Relaxed structures from a DFT study of interstitial Cl in InP (F-43m)

They can include metastable forms and reference structures, such as a clean host or a free molecule. Learned potentials proposed many of the starting structures, and made any amorphous part.

A periodic cell (ClIn27P27, charge -1), relaxed in r2SCAN+rVV10:
55
Lattice="-8.8286 0 8.8286 0 8.8286 8.8286 -8.8286 8.8286 0" pbc="T T T"
In -2.944 2.941 0.025
In -5.891 5.887 0.028
In -2.939 0.031 2.943
In -0.023 2.943 2.948
In -8.798 5.888 2.939
In -5.886 8.806 2.944
P -4.415 4.416 4.416
P -7.359 7.356 4.419
P -10.298 10.297 4.422
In -5.889 0.033 5.892
In -8.81 2.943 5.885
In -11.751 5.915 5.909
In -5.891 5.893 5.894
In -0.03 5.887 5.893
In -8.834 8.824 5.884
In -2.941 8.808 5.887
In -5.922 11.737 5.926
In -11.771 11.773 5.889
P -7.359 4.411 7.36
P -10.281 7.366 7.379
P -4.414 7.356 7.362
P -13.239 10.299 7.362
P -7.383 10.261 7.388
P -10.298 13.234 7.363
In -8.827 0.004 8.831
In -5.886 2.944 8.808
In -8.829 5.88 8.831
In -2.936 5.889 8.803
In -11.776 8.826 8.824
In -5.882 8.823 8.836
In -8.83 11.769 8.83
P -13.235 13.241 10.187
P -10.297 4.41 10.301
P -13.24 7.355 10.298
P -7.375 7.365 10.286
P -16.182 10.299 10.307
P -10.275 10.264 10.277
P -4.418 10.295 10.302
P -7.359 13.232 10.298
P -10.298 16.182 10.304
In -11.738 11.743 11.734
In -11.767 5.893 11.766
In -5.906 5.916 11.755
In -8.824 8.825 11.777
In -5.889 11.771 11.771
P -10.297 7.355 13.243
P -13.242 10.189 13.244
P -7.359 10.297 13.242
Cl -13.246 13.243 13.246
P -10.188 13.242 13.235
P -13.241 16.306 13.248
P -16.298 13.238 13.256
P -10.301 10.298 16.186
P -16.184 16.181 16.187
P -13.249 13.238 16.303

A periodic cell (ClIn27P27, charge +1), relaxed in r2SCAN+rVV10:
55
Lattice="-8.8286 0 8.8286 0 8.8286 8.8286 -8.8286 8.8286 0" pbc="T T T"
In -2.969 0.249 2.971
In -5.912 2.994 2.953
In -2.95 5.871 2.951
In -5.912 8.806 2.966
P -4.436 4.418 4.431
P -7.378 7.325 4.43
P -10.272 10.359 4.485
In -2.963 2.994 5.91
In -11.532 5.707 5.857
In -5.914 5.867 5.911
In -8.819 8.818 5.897
In -2.967 8.808 5.912
In -6.375 0.444 6.372
P -10.276 7.314 7.343
P -7.341 10.305 7.339
P -7.363 4.35 7.369
P -4.432 7.324 7.377
P -13.202 10.291 7.402
P -10.273 13.239 7.363
In -8.828 5.84 8.835
In -14.705 5.897 8.818
In -11.777 8.74 8.834
In -5.898 8.82 8.815
In -8.831 11.737 8.822
In -11.785 14.672 8.81
In -14.752 11.7 8.854
In -9.055 17.635 9.056
P -13.181 13.067 10.207
P -10.31 4.397 10.316
P -13.261 7.334 10.324
P -7.335 7.317 10.28
P -10.268 10.208 10.267
P -4.48 10.356 10.272
P -7.367 13.238 10.266
P -16.24 10.264 10.35
P -10.481 16.101 10.481
In -5.848 5.718 11.541
In -11.75 11.651 11.749
In -8.834 8.743 11.774
In -17.64 11.813 11.813
In -8.81 14.674 11.779
P -12.78 15.799 12.795
P -13.249 10.262 13.25
P -7.398 10.292 13.199
P -10.201 13.065 13.178
P -16.139 13.285 13.229
P -10.323 7.338 13.262
Cl -14.321 15.934 14.342
In -8.822 5.904 14.712
In -14.695 11.783 14.695
In -8.846 11.703 14.751
P -13.218 13.273 16.144
P -10.341 10.263 16.238
P -16.407 16.199 16.414
In -11.801 11.807 17.643

A periodic cell (ClIn27P27, atomic moments summing to 0.5 μB), relaxed in r2SCAN+rVV10:
55
Lattice="-8.8286 0 8.8286 0 8.8286 8.8286 -8.8286 8.8286 0" pbc="T T T"
In -5.894 2.971 2.945
In -5.91 8.807 2.946
In -2.978 0.218 2.976
P -4.406 4.417 4.409
P -7.37 7.324 4.418
P -10.255 10.354 4.451
In -2.944 2.971 5.896
In -11.567 5.734 5.859
In -5.891 5.87 5.89
In -8.817 8.819 5.884
In -2.947 8.808 5.908
In -8.839 14.69 5.884
In -6.626 0.599 6.629
P -7.343 4.376 7.349
P -10.271 7.321 7.339
P -13.164 10.257 7.325
P -7.341 10.305 7.34
P -4.418 7.326 7.369
P -10.295 13.219 7.367
In -8.806 5.853 8.811
In -11.774 8.778 8.81
In -5.887 8.82 8.814
In -14.721 11.669 8.783
In -8.835 11.739 8.832
In -11.795 14.661 8.82
In -5.884 14.691 8.836
In -9.047 17.599 9.047
P -13.209 13.07 10.213
P -10.291 4.406 10.297
P -13.253 7.337 10.299
P -7.332 7.322 10.277
P -10.275 10.216 10.279
P -16.229 10.259 10.323
P -4.45 10.355 10.254
P -7.368 13.22 10.296
P -10.486 16.095 10.485
In -5.849 5.739 11.571
In -11.762 5.887 11.762
In -8.809 8.777 11.775
In -11.749 11.675 11.752
In -17.62 11.802 11.782
In -8.824 14.661 11.792
P -12.881 15.851 12.892
P -13.244 10.257 13.244
P -7.319 10.253 13.165
P -10.208 13.069 13.214
P -16.142 13.274 13.224
P -10.298 7.337 13.253
Cl -14.412 16.058 14.411
In -8.776 11.668 14.721
In -14.692 11.78 14.692
P -13.22 13.268 16.148
P -10.319 10.258 16.228
P -16.445 16.078 16.443
In -11.773 11.801 17.623

A periodic cell (ClIn27P27, atomic moments summing to 0.6 μB), relaxed in r2SCAN+rVV10:
55
Lattice="-8.8286 0 8.8286 0 8.8286 8.8286 -8.8286 8.8286 0" pbc="T T T"
In -2.457 2.674 0.451
In -5.837 2.963 2.928
In -2.913 5.815 2.91
In -5.877 8.711 2.935
In -11.678 8.878 2.971
In -8.482 11.752 3.307
P -4.366 4.371 4.437
P -7.348 7.279 4.451
P -10.199 10.271 4.503
In -5.881 0.068 5.871
In -8.799 2.956 5.893
In -5.859 5.827 5.908
In -8.883 8.658 5.947
In -2.905 8.753 5.918
In -11.722 11.738 5.922
In -5.781 11.334 6.034
P -7.327 4.368 7.4
P -10.358 7.199 7.386
P -4.377 7.293 7.383
P -7.417 10.119 7.438
P -13.21 10.282 7.39
P -10.251 13.238 7.362
Cl -12.316 4.774 8.536
In -6.044 14.75 8.722
In -11.792 8.739 8.843
In -8.826 11.737 8.839
In -8.824 5.805 8.891
In -5.827 8.752 8.875
In -17.648 8.899 8.902
In -14.676 11.739 8.878
In -11.716 14.686 8.866
P -13.284 7.259 10.286
P -7.36 7.342 10.315
P -10.327 10.263 10.283
P -4.375 10.267 10.32
P -13.221 13.239 10.333
P -7.347 13.215 10.283
P -10.26 16.183 10.328
P -16.128 10.292 10.393
P -9.96 4.326 10.644
In -5.817 5.975 11.766
In -8.826 8.845 11.767
In -11.769 11.74 11.785
In -8.826 14.664 11.789
P -10.296 7.342 13.212
P -13.191 10.153 13.212
P -7.352 10.334 13.208
P -13.211 16.327 13.196
P -10.326 13.21 13.271
P -15.835 13.436 13.572
In -11.905 14.686 14.633
In -8.833 5.968 14.74
P -14.264 13.723 15.198
P -10.281 10.293 16.178
P -16.266 16.357 16.176

A periodic cell (ClIn64P64, charge -1), relaxed in r2SCAN+rVV10:
129
Lattice="-11.7714 0 11.7714 0 11.7714 11.7714 -11.7714 11.7714 0" pbc="T T T"
In -5.883 5.882 0.036
In -8.834 8.833 0.038
In -5.884 8.829 2.942
P -4.411 4.411 4.412
P -7.358 7.356 4.415
P -10.303 10.302 4.412
P -13.242 13.244 4.412
In -5.881 0.039 5.882
In -5.884 5.883 5.884
In -0.036 5.882 5.885
In -14.677 8.833 5.88
In -8.831 8.831 5.884
In -2.942 8.829 5.885
In -11.774 11.773 5.886
In -14.712 14.712 5.887
In -8.832 14.679 5.882
P -7.357 4.414 7.358
P -10.301 7.356 7.357
P -4.414 7.356 7.359
P -13.23 10.311 7.36
P -7.357 10.3 7.358
P -10.312 13.229 7.359
P -16.173 13.255 7.362
P -13.255 16.172 7.361
In -8.834 0.039 8.835
In -14.68 5.883 8.831
In -8.831 5.884 8.832
In -11.773 8.83 8.831
In -5.883 8.831 8.832
In -0.039 8.833 8.835
In -14.707 11.777 8.828
In -8.831 11.772 8.832
In -17.656 14.713 8.832
In -11.779 14.704 8.828
In -5.882 14.68 8.832
In -14.714 17.654 8.832
In -17.628 8.861 8.859
In -8.864 17.624 8.864
P -10.303 4.412 10.304
P -13.232 7.359 10.312
P -7.357 7.357 10.301
P -16.155 10.331 10.332
P -10.3 10.299 10.301
P -4.411 10.302 10.304
P -13.242 13.24 10.304
P -7.358 13.23 10.312
P -19.126 13.255 10.314
P -16.185 16.183 10.303
P -10.334 16.151 10.334
P -13.256 19.125 10.314
In -11.774 5.888 11.773
In -14.708 8.826 11.778
In -8.83 8.83 11.774
In -17.659 11.778 11.78
In -11.772 11.768 11.773
In -5.886 11.774 11.774
In -20.6 14.713 11.774
In -14.714 14.711 11.773
In -8.827 14.705 11.78
In -17.655 17.655 11.773
In -11.78 17.657 11.781
In -14.711 20.601 11.775
P -13.243 4.413 13.243
P -10.312 7.359 13.232
P -13.243 10.299 13.244
P -7.359 10.312 13.231
P -22.075 13.244 13.244
P -16.183 13.24 13.245
P -10.303 13.24 13.243
P -4.411 13.244 13.243
P -19.126 16.173 13.232
P -13.243 16.179 13.244
P -16.173 19.125 13.23
P -13.243 22.078 13.244
P -16.175 7.358 13.255
P -19.127 10.311 13.256
P -7.359 16.172 13.255
P -10.313 19.125 13.257
In -14.713 5.887 14.714
In -8.832 5.883 14.68
In -11.778 8.826 14.709
In -5.88 8.834 14.677
In -20.601 11.773 14.713
In -14.714 11.768 14.715
In -8.827 11.778 14.708
In -23.536 14.723 14.721
In -17.659 14.705 14.707
In -11.772 14.711 14.715
In -5.886 14.713 14.713
In -14.706 17.657 14.706
In -8.831 17.653 14.714
In -11.774 20.6 14.712
In -14.721 23.538 14.722
P -19.127 19.13 16.063
P -13.255 7.358 16.175
P -16.186 10.298 16.187
P -10.331 10.331 16.156
P -19.127 13.229 16.174
P -13.244 13.241 16.183
P -7.36 13.255 16.174
P -22.068 16.19 16.191
P -16.153 16.152 16.153
P -10.301 16.183 16.185
P -13.229 19.125 16.173
P -16.189 22.069 16.19
In -8.859 8.862 17.629
In -17.624 17.626 17.621
In -17.655 11.772 17.656
In -11.779 11.778 17.659
In -14.707 14.706 17.66
In -8.83 14.713 17.656
In -11.773 17.654 17.656
P -13.256 10.312 19.127
P -16.174 13.23 19.128
P -10.313 13.255 19.126
P -19.129 16.066 19.128
P -13.232 16.173 19.126
P -22.195 19.129 19.133
Cl -19.13 19.13 19.129
P -16.064 19.129 19.126
P -19.129 22.198 19.13
In -14.713 11.774 20.601
In -11.774 14.713 20.6
P -13.243 13.244 22.075
P -16.19 16.19 22.068
P -22.068 22.068 22.068
P -19.131 19.128 22.195
In -14.721 14.723 23.536
In -23.536 23.538 23.536

A periodic cell (ClIn64P64, charge +1), relaxed in r2SCAN+rVV10:
129
Lattice="-11.7714 0 11.7714 0 11.7714 11.7714 -11.7714 11.7714 0" pbc="T T T"
In -2.989 2.961 0.042
In -0.182 0.074 0.181
In -5.9 2.982 2.943
In -8.833 5.907 2.936
In -11.753 8.831 2.935
In -0.043 2.961 2.988
In -2.956 5.909 2.955
In -5.889 8.839 2.952
In -8.85 11.789 2.959
P -4.427 4.436 4.426
P -7.369 7.374 4.416
P -10.311 10.307 4.421
P -13.279 13.241 4.442
In -5.841 0.132 5.84
In -8.826 3.005 5.896
In -2.944 2.982 5.899
In -11.765 5.898 5.879
In -5.888 5.921 5.888
In -14.672 8.81 5.869
In -8.835 8.842 5.893
In -2.952 8.839 5.888
In -11.78 11.779 5.893
In -5.892 11.773 5.89
In -8.833 14.714 5.885
P -7.369 4.461 7.368
P -10.31 7.368 7.359
P -4.416 7.374 7.369
P -13.247 10.298 7.357
P -7.362 10.307 7.362
P -10.301 13.244 7.357
P -16.185 13.285 7.389
P -13.235 16.209 7.367
In -11.844 3.009 8.847
In -5.898 3.005 8.824
In -8.851 5.913 8.849
In -2.937 5.907 8.832
In -17.397 8.618 8.815
In -11.78 8.83 8.836
In -5.893 8.842 8.835
In -14.703 11.779 8.823
In -8.833 11.775 8.832
In -2.96 11.789 8.848
In -11.76 14.728 8.823
In -5.887 14.714 8.83
In -14.66 5.807 8.862
In -9.322 0.524 9.32
P -10.318 4.428 10.316
P -13.252 7.355 10.305
P -7.36 7.368 10.309
P -16.184 10.298 10.275
P -10.302 10.299 10.3
P -4.421 10.307 10.309
P -7.358 13.244 10.299
P -13.233 13.25 10.289
P -16.175 16.201 10.303
P -10.283 16.206 10.283
P -13.218 19.144 10.288
P -19.106 13.336 10.377
In -8.848 3.009 11.843
In -17.678 5.915 11.77
In -11.794 5.898 11.793
In -5.881 5.898 11.764
In -14.715 8.834 11.778
In -8.838 8.83 11.777
In -2.935 8.831 11.752
In -20.601 8.879 11.764
In -17.675 11.735 11.771
In -11.765 11.779 11.764
In -5.893 11.778 11.778
In -14.708 14.713 11.761
In -8.824 14.728 11.759
In -11.761 17.661 11.761
P -16.197 7.373 13.245
P -13.234 10.303 13.234
P -7.359 10.298 13.244
P -16.176 13.216 13.21
P -10.29 13.251 13.231
P -19.091 16.179 13.244
P -13.227 16.178 13.225
P -7.367 16.208 13.235
P -16.158 19.12 13.222
P -10.289 19.144 13.217
P -13.265 4.427 13.264
P -10.306 7.355 13.25
P -19.144 10.315 13.263
P -4.443 13.241 13.277
P -22.101 13.28 13.285
P -13.337 22.05 13.336
In -8.863 5.807 14.659
In -11.778 8.834 14.715
In -5.872 8.811 14.669
In -14.708 11.764 14.706
In -8.825 11.779 14.701
In -17.642 14.672 14.697
In -11.763 14.713 14.706
In -14.698 17.643 14.696
In -14.781 23.538 14.78
P -19.053 18.967 16.039
P -16.147 16.131 16.145
P -13.245 7.373 16.196
P -16.188 10.312 16.187
P -10.275 10.299 16.183
P -19.13 13.246 16.187
P -13.212 13.216 16.174
P -7.391 13.285 16.184
P -22.092 16.191 16.208
P -10.305 16.202 16.173
P -13.224 19.12 16.157
P -16.228 22.032 16.225
In -8.815 8.619 17.396
In -14.699 14.672 17.64
In -17.625 17.572 17.623
In -11.771 5.916 17.677
In -11.773 11.735 17.673
P -18.667 21.603 18.667
P -13.263 10.314 19.143
P -16.189 13.246 19.128
P -10.379 13.335 19.104
P -19.127 16.181 19.125
P -13.245 16.179 19.09
P -16.041 18.967 19.052
P -22.043 19.175 19.113
Cl -20.157 21.918 20.158
In -11.764 8.879 20.6
In -20.583 17.679 20.582
P -19.114 19.174 22.043
P -13.286 13.28 22.1
P -16.21 16.19 22.091
P -22.274 22.144 22.273

A periodic cell (ClIn64P64, atomic moments summing to 0.5 μB), relaxed in r2SCAN+rVV10:
129
Lattice="-11.7714 0 11.7714 0 11.7714 11.7714 -11.7714 11.7714 0" pbc="T T T"
In -2.976 2.959 0.028
In -0.163 0.059 0.163
In -5.894 2.98 2.942
In -11.764 8.828 2.939
In -0.028 2.958 2.977
In -8.837 5.901 2.95
In -8.849 11.788 2.951
P -4.423 4.44 4.423
P -7.364 7.376 4.415
P -10.311 10.307 4.418
P -13.271 13.247 4.436
In -5.859 0.124 5.859
In -8.839 2.991 5.895
In -2.942 2.98 5.894
In -11.774 5.894 5.888
In -5.892 5.918 5.892
In -14.687 8.817 5.877
In -8.835 8.841 5.889
In -11.778 11.781 5.89
In -5.89 11.78 5.89
In -8.833 14.718 5.884
P -7.363 4.451 7.364
P -10.307 7.369 7.357
P -4.414 7.375 7.364
P -13.245 10.301 7.359
P -7.361 10.309 7.361
P -16.181 13.289 7.382
P -10.304 13.25 7.36
P -13.24 16.211 7.367
In -11.806 2.984 8.826
In -5.894 2.991 8.84
In -8.844 5.908 8.845
In -2.95 5.901 8.838
In -17.445 8.653 8.824
In -11.776 8.83 8.836
In -5.888 8.841 8.835
In -14.71 11.78 8.824
In -8.832 11.779 8.833
In -2.95 11.788 8.85
In -11.768 14.731 8.829
In -5.883 14.718 8.834
In -14.67 5.824 8.858
In -9.546 0.692 9.547
P -10.311 4.436 10.311
P -13.251 7.36 10.307
P -7.356 7.369 10.307
P -16.181 10.297 10.283
P -10.303 10.306 10.304
P -4.418 10.307 10.311
P -13.241 13.253 10.295
P -7.36 13.25 10.304
P -16.179 16.206 10.308
P -10.291 16.207 10.291
P -13.241 19.127 10.295
P -19.07 13.313 10.357
In -8.825 2.984 11.806
In -17.677 5.919 11.772
In -11.78 5.899 11.781
In -5.888 5.894 11.774
In -14.715 8.837 11.776
In -8.835 8.831 11.776
In -2.939 8.828 11.764
In -20.615 8.855 11.78
In -17.667 11.757 11.764
In -11.771 11.784 11.771
In -5.89 11.781 11.779
In -14.72 14.715 11.77
In -8.829 14.731 11.769
In -11.771 17.663 11.772
P -16.195 7.378 13.247
P -13.239 10.307 13.24
P -7.358 10.301 13.245
P -16.177 13.22 13.227
P -10.295 13.253 13.242
P -13.234 16.177 13.236
P -7.367 16.212 13.24
P -16.169 19.122 13.233
P -10.295 19.127 13.242
P -13.257 4.43 13.257
P -10.305 7.36 13.252
P -19.142 10.317 13.251
P -4.436 13.247 13.272
P -22.093 13.279 13.279
P -19.105 16.182 13.251
P -13.34 22.053 13.341
In -8.857 5.824 14.67
In -14.721 5.91 14.721
In -17.665 8.849 14.718
In -11.775 8.837 14.714
In -5.877 8.817 14.687
In -14.714 11.772 14.714
In -8.824 11.78 14.711
In -17.647 14.684 14.7
In -11.769 14.715 14.721
In -14.705 17.646 14.706
In -14.781 23.54 14.781
P -19.07 18.995 16.071
P -13.246 7.378 16.195
P -16.19 10.312 16.19
P -10.282 10.297 16.182
P -19.132 13.247 16.187
P -13.227 13.219 16.177
P -7.382 13.289 16.181
P -16.157 16.14 16.158
P -22.092 16.196 16.208
P -10.307 16.206 16.18
P -13.233 19.123 16.17
P -16.231 22.047 16.232
In -8.823 8.652 17.445
In -14.699 14.684 17.648
In -17.631 17.588 17.632
In -11.772 5.918 17.677
In -14.718 8.849 17.665
In -11.763 11.757 17.668
P -18.748 21.665 18.749
P -13.25 10.317 19.142
P -16.186 13.247 19.133
P -10.357 13.314 19.071
P -19.13 16.182 19.131
P -13.251 16.183 19.106
P -16.07 18.995 19.071
P -22.053 19.169 19.123
Cl -20.22 22.066 20.217
In -11.779 8.854 20.615
In -20.588 17.68 20.589
P -13.278 13.279 22.093
P -16.208 16.197 22.093
P -19.123 19.17 22.053
P -22.298 22.049 22.299

A periodic cell (ClIn27P27, charge +1), relaxed in r2SCAN+rVV10:
55
Lattice="-8.8286 0 8.8286 0 8.8286 8.8286 -8.8286 8.8286 0" pbc="T T T"
In -8.838 8.842 0.027
In -6.385 6.337 0.487
In -0.101 2.975 2.922
In -8.776 5.91 2.931
In -3.027 5.893 2.926
In -5.844 2.911 2.959
In -5.935 9.046 3.13
P -4.448 4.417 4.427
P -7.37 7.399 4.447
P -10.345 10.3 4.416
In -8.747 2.898 5.862
In -2.989 2.934 5.887
In -5.911 5.904 5.894
In -0.109 5.897 5.874
In -14.69 8.784 5.907
In -8.879 8.842 5.904
In -2.962 8.815 5.877
In -6.087 11.825 5.876
P -10.363 7.336 7.314
P -7.376 4.417 7.351
P -4.433 7.366 7.356
P -13.292 10.302 7.365
P -7.415 10.308 7.384
P -10.361 13.245 7.359
Cl -13.044 5.628 8.265
In -5.925 2.96 8.841
In -8.886 5.88 8.788
In -2.978 5.902 8.839
In -11.847 8.813 8.812
In -5.921 8.822 8.814
In -2.813 11.564 8.816
In -8.921 11.77 8.818
P -10.388 4.418 10.254
P -7.403 7.341 10.262
P -16.23 10.343 10.332
P -10.346 10.256 10.281
P -4.42 10.267 10.274
P -13.268 13.246 10.304
P -7.38 13.16 10.32
P -10.296 16.167 10.306
P -13.328 7.568 10.507
In -5.93 5.894 11.743
In -8.845 8.822 11.749
In -11.778 11.777 11.731
In -2.957 8.812 11.768
P -10.141 13.152 13.11
P -10.355 7.364 13.198
P -7.314 10.226 13.219
P -16.286 13.294 13.205
P -13.253 16.141 13.225
P -13.216 10.441 13.365
In -11.563 14.698 14.425
P -12.824 12.825 15.733
P -10.203 10.206 16.119
P -16.271 16.197 16.156

A periodic cell (ClIn27P27, charge +1), relaxed in r2SCAN+rVV10:
55
Lattice="-8.8286 0 8.8286 0 8.8286 8.8286 -8.8286 8.8286 0" pbc="T T T"
In -0.052 2.984 2.956
In -3.034 5.917 2.985
Cl -5.927 7.703 4.202
P -4.483 4.391 4.449
P -10.322 10.281 4.392
P -7.747 6.875 4.864
In -2.952 2.936 5.862
In -3.021 8.763 5.853
In -8.908 8.88 5.942
In -5.931 5.539 6.204
P -10.303 7.311 7.342
P -13.257 10.295 7.335
P -7.301 10.285 7.293
P -10.295 13.224 7.328
P -4.474 7.28 7.364
P -7.537 4.214 7.528
In -11.673 8.872 8.726
In -14.709 5.947 8.782
In -2.952 5.851 8.804
In -5.915 8.792 8.823
In -0.052 8.789 8.754
In -14.738 11.715 8.846
In -8.758 11.791 8.761
In -2.997 11.759 8.825
In -8.915 5.863 8.902
P -13.135 7.408 10.164
P -10.24 10.336 10.24
P -10.412 4.406 10.342
P -7.393 7.336 10.293
P -16.313 10.294 10.272
P -4.457 10.276 10.29
P -13.259 13.219 10.279
P -7.311 13.267 10.263
P -10.328 16.171 10.268
In -14.261 9.384 11.247
In -5.896 5.885 11.743
In -8.856 8.83 11.747
In -2.965 8.821 11.745
In -11.634 11.885 11.712
In -8.876 14.662 11.664
In -5.916 11.757 11.768
P -10.327 7.353 13.225
P -7.393 10.291 13.228
P -13.085 10.454 13.199
P -16.2 13.249 13.214
P -13.261 16.182 13.215
P -10.277 13.282 13.268
In -14.698 11.804 14.649
In -8.85 5.884 14.684
In -5.898 8.838 14.679
In -8.914 11.69 14.698
In -11.818 14.722 14.699
P -16.204 16.19 16.138
P -10.403 10.249 16.169
P -13.261 13.247 16.173

A periodic cell (ClIn27P27, charge +1), relaxed in HSE06:
55
Lattice="-8.8286 0 8.8286 0 8.8286 8.8286 -8.8286 8.8286 0" pbc="T T T"
In -2.948 5.87 2.948
In -2.959 0.224 2.961
In -5.908 2.989 2.958
In -5.913 8.809 2.961
P -4.432 4.421 4.43
P -7.371 7.326 4.43
P -10.28 10.352 4.482
In -2.966 2.989 5.909
In -11.534 5.704 5.868
In -5.913 5.865 5.912
In -8.815 8.818 5.893
In -2.961 8.811 5.912
In -6.367 0.441 6.365
P -10.277 7.322 7.343
P -7.339 10.302 7.339
P -7.368 4.355 7.371
P -4.429 7.327 7.369
P -13.207 10.301 7.413
P -10.277 13.234 7.364
In -8.829 5.848 8.835
In -2.957 5.848 8.805
In -14.708 5.896 8.825
In -11.78 8.743 8.838
In -5.894 8.819 8.813
In -8.827 11.737 8.821
In -14.755 11.71 8.86
In -9.04 17.632 9.043
P -13.176 13.075 10.212
P -10.307 4.397 10.314
P -13.263 7.334 10.327
P -7.339 7.325 10.283
P -10.268 10.212 10.267
P -16.244 10.269 10.348
P -4.476 10.349 10.279
P -7.366 13.233 10.272
P -10.467 16.098 10.467
In -5.861 5.713 11.54
In -8.839 8.747 11.779
In -11.751 11.648 11.752
In -17.644 11.811 11.814
In -8.806 14.677 11.78
P -12.781 15.776 12.792
P -7.408 10.303 13.205
P -10.206 13.074 13.175
P -16.142 13.282 13.234
P -10.325 7.335 13.263
P -13.252 10.258 13.252
Cl -14.313 15.941 14.327
In -8.827 5.901 14.714
In -14.696 11.779 14.695
In -8.856 11.711 14.754
P -13.225 13.272 16.147
P -10.341 10.267 16.244
P -16.394 16.196 16.401
In -11.804 11.808 17.648

A periodic cell (ClIn27P27, net moment 1 μB), relaxed in HSE06:
55
Lattice="-8.8286 0 8.8286 0 8.8286 8.8286 -8.8286 8.8286 0" pbc="T T T"
In -5.895 2.958 2.949
In -2.941 5.881 2.94
In -5.905 8.812 2.943
In -2.951 0.156 2.952
P -4.41 4.408 4.413
P -7.361 7.326 4.415
P -10.274 10.327 4.451
In -2.946 2.957 5.896
In -11.573 5.715 5.877
In -5.889 5.869 5.89
In -8.814 8.812 5.883
In -2.942 8.812 5.904
In -8.84 14.695 5.89
In -6.601 0.616 6.603
P -10.282 7.322 7.34
P -7.342 10.294 7.344
P -7.349 4.387 7.355
P -4.412 7.327 7.363
P -13.175 10.289 7.361
P -10.29 13.213 7.36
In -8.815 5.861 8.818
In -11.779 8.778 8.815
In -5.883 8.813 8.813
In -14.737 11.69 8.803
In -8.831 11.739 8.831
In -11.784 14.665 8.813
In -5.892 14.699 8.838
In -9.006 17.619 9.006
P -13.202 13.086 10.214
P -10.298 4.405 10.302
P -13.254 7.337 10.304
P -7.334 7.323 10.285
P -10.277 10.218 10.281
P -16.229 10.27 10.329
P -4.449 10.328 10.276
P -7.36 13.215 10.294
P -10.438 16.1 10.439
In -5.869 5.719 11.574
In -8.814 8.776 11.779
In -11.749 11.677 11.752
In -17.641 11.791 11.793
In -8.815 14.666 11.785
P -12.88 15.81 12.889
P -13.243 10.261 13.245
P -7.36 10.285 13.177
P -10.211 13.086 13.207
P -16.153 13.262 13.232
P -10.303 7.335 13.254
Cl -14.377 16.102 14.373
In -8.799 11.692 14.739
In -14.696 11.771 14.696
P -10.326 10.27 16.229
P -13.23 13.259 16.158
P -16.415 16.095 16.41
In -11.789 11.79 17.644

A periodic cell (ClIn27P27, charge -1), relaxed in HSE06:
55
Lattice="-8.8286 0 8.8286 0 8.8286 8.8286 -8.8286 8.8286 0" pbc="T T T"
In -2.944 2.941 0.025
In -5.891 5.887 0.028
In -2.939 0.031 2.943
In -0.023 2.943 2.948
In -8.798 5.888 2.939
In -5.886 8.806 2.944
P -4.415 4.416 4.416
P -7.359 7.356 4.419
P -10.298 10.297 4.422
In -5.889 0.033 5.892
In -8.81 2.943 5.885
In -11.751 5.915 5.909
In -5.891 5.893 5.894
In -0.03 5.887 5.893
In -8.834 8.824 5.884
In -2.941 8.808 5.887
In -5.922 11.737 5.926
In -11.771 11.773 5.889
P -7.359 4.411 7.36
P -10.281 7.366 7.379
P -4.414 7.356 7.362
P -13.239 10.299 7.362
P -7.383 10.261 7.388
P -10.298 13.234 7.363
In -8.827 0.004 8.831
In -5.886 2.944 8.808
In -8.829 5.88 8.831
In -2.936 5.889 8.803
In -11.776 8.826 8.824
In -5.882 8.823 8.836
In -8.83 11.769 8.83
P -13.235 13.241 10.187
P -10.297 4.41 10.301
P -13.24 7.355 10.298
P -7.375 7.365 10.286
P -16.182 10.299 10.307
P -10.275 10.264 10.277
P -4.418 10.295 10.302
P -7.359 13.232 10.298
P -10.298 16.182 10.304
In -11.738 11.743 11.734
In -11.767 5.893 11.766
In -5.906 5.916 11.755
In -8.824 8.825 11.777
In -5.889 11.771 11.771
P -10.297 7.355 13.243
P -13.242 10.189 13.244
P -7.359 10.297 13.242
Cl -13.246 13.243 13.246
P -10.188 13.242 13.235
P -13.241 16.306 13.248
P -16.298 13.238 13.256
P -10.301 10.298 16.186
P -16.184 16.181 16.187
P -13.249 13.238 16.303

A periodic cell (ClIn27P27, charge +1), relaxed in DD-RSH-CAM:
55
Lattice="-8.8286 0 8.8286 0 8.8286 8.8286 -8.8286 8.8286 0" pbc="T T T"
In -2.947 5.869 2.948
In -2.966 0.234 2.968
In -5.908 2.992 2.957
In -5.915 8.81 2.961
P -4.433 4.423 4.43
P -7.371 7.326 4.43
P -10.276 10.356 4.486
In -2.965 2.992 5.909
In -11.534 5.705 5.866
In -5.914 5.865 5.913
In -8.815 8.817 5.894
In -2.961 8.812 5.913
In -6.366 0.438 6.363
P -10.277 7.322 7.344
P -7.338 10.303 7.338
P -7.368 4.353 7.371
P -4.428 7.328 7.369
P -13.202 10.297 7.409
P -10.273 13.236 7.363
In -8.829 5.847 8.835
In -2.956 5.848 8.805
In -14.706 5.896 8.823
In -11.78 8.74 8.839
In -5.895 8.818 8.812
In -8.827 11.736 8.821
In -14.753 11.706 8.857
In -9.047 17.627 9.049
P -13.174 13.074 10.21
P -10.306 4.396 10.313
P -13.264 7.334 10.329
P -7.34 7.326 10.284
P -10.268 10.21 10.267
P -16.245 10.268 10.345
P -4.48 10.352 10.275
P -7.366 13.235 10.268
P -10.479 16.098 10.478
In -5.859 5.714 11.541
In -8.841 8.744 11.779
In -11.751 11.646 11.753
In -17.641 11.812 11.815
In -8.806 14.677 11.779
P -12.784 15.781 12.795
P -7.404 10.3 13.199
P -10.204 13.073 13.173
P -16.14 13.285 13.233
P -10.327 7.335 13.265
P -13.253 10.258 13.253
Cl -14.315 15.939 14.329
In -8.825 5.902 14.712
In -14.696 11.78 14.695
In -8.853 11.707 14.751
P -13.224 13.274 16.145
P -10.338 10.267 16.245
P -16.396 16.193 16.403
In -11.804 11.808 17.646
